Relaxed structures: Hf2CN

The C and N atoms of Hf2CN were arranged in different patterns on the sites that they share. All patterns used one cell of 16 atoms with 8 of these sites, and the atoms and the lattice relaxed.

Hf2CN (Imma), relaxed in PBEsol (VASP):
{"group": "Imma", "cell": {"a": 6.435, "b": 9.102, "c": 6.434}, "sites": [["C", "4b", 0, 0, 0.5], ["C", "4c", 0.25, 0.25, 0.25], ["Hf", "4e", 0, 0.25, 0.0031], ["Hf", "4e", 0, 0.25, 0.4991], ["Hf", "8g", 0.25, 0.001, 0.25], ["N", "4a", 0, 0, 0], ["N", "4d", 0.25, 0.25, 0.75]]}

Hf2CN (Fd-3m), relaxed in PBEsol (VASP):
{"group": "Fd-3m", "origin": 2, "cell": {"a": 9.104}, "sites": [["C", "16c", 0, 0, 0], ["Hf", "32e", 0.001, 0.001, 0.249], ["N", "16d", 0, 0, 0.5]]}
